Relaxed structures: AuPb3

Films of AuPb3 were cut with (100), (110) or (101) faces. Each has the bulk's composition, and bare surfaces. The in-plane lattice was held at the bulk's, and all atoms relaxed.

AuPb3 (I-42m), relaxed in PBEsol:
{"group": "I-42m", "cell": {"a": 11.979, "c": 5.916}, "sites": [["Au", "8f", 0, 0.2936, 0], ["Pb", "8g", 0, 0.3594, 0.5], ["Pb", "8i", 0.0958, 0.0958, 0.7433], ["Pb", "8i", 0.202, 0.202, 0.2315]]}

The (100) surface of AuPb3 (I-42m), 9.0 Å film, relaxed in PBEsol:
24
Lattice="5.9159 0 0 0 11.9788 0 0 0 21.6092" pbc="T T F"
Pb 0 5.989 7.002
Pb 4.802 2.445 7.334
Pb 1.113 9.534 7.334
Au 2.958 5.989 7.719
Pb 1.808 3.313 8.23
Pb 4.108 8.666 8.23
Au 0 0 8.32
Pb 2.958 0 9.04
Pb 4.584 4.72 9.785
Pb 1.332 7.258 9.785
Pb 0 1.708 10.805
Au 2.958 2.407 10.805
Au 2.958 9.572 10.805
Pb 0 10.271 10.805
Pb 1.332 4.72 11.825
Pb 4.584 7.258 11.825
Pb 2.958 0 12.569
Au 0 0 13.289
Pb 4.108 3.313 13.379
Pb 1.808 8.666 13.379
Au 2.958 5.989 13.89
Pb 1.113 2.445 14.275
Pb 4.802 9.534 14.275
Pb 0 5.989 14.607

The (110) surface of AuPb3 (I-42m), 8.5 Å film, relaxed in PBEsol:
16
Lattice="8.9719 0 0 -1.9504 5.5851 0 0 0 19.8427" pbc="T T F"
Pb -0.518 1.483 6.709
Pb 2.952 1.008 6.95
Pb 4.083 4.536 6.95
Au 5.657 1.956 7.534
Au 1.377 3.595 7.534
Pb -1.499 4.292 8.309
Pb 7.022 0.737 9.921
Pb 1.068 1.791 9.921
Pb 4.217 3.059 9.921
Pb 1.817 5.354 9.921
Pb -1.499 4.292 11.533
Au 5.657 1.956 12.309
Au 1.377 3.595 12.309
Pb 2.952 1.008 12.893
Pb 4.083 4.536 12.893
Pb -0.518 1.483 13.134

The (101) surface of AuPb3 (I-42m), 8.0 Å film, relaxed in PBEsol:
24
Lattice="8.9719 0 0 -0.9752 8.9187 0 0 0 20.4934" pbc="T T F"
Au 1.239 6.424 7.23
Pb 7.664 7.927 7.179
Pb 2.939 0.348 7.451
Pb 4.19 6.632 7.515
Pb 2.076 3.71 7.648
Pb 7.71 4.69 7.787
Au 4.912 3.826 8.42
Pb 6.083 1.109 8.453
Pb 0.143 1.502 9.532
Pb 0.824 7.322 9.982
Pb 6.464 7.028 10.075
Au 0.431 4.405 10.247
Au 3.675 8.023 10.247
Pb 3.358 1.768 10.418
Pb 3.289 5.112 10.511
Pb 6.548 3.803 10.962
Pb 6.488 0.746 12.041
Au -0.632 8.796 12.073
Pb 0.899 2.753 12.706
Pb -0.439 5.964 12.845
Pb 5.098 6.456 13.043
Pb 2.236 8.384 12.978
Pb 4.121 3.059 13.314
Au 2.35 5.427 13.263
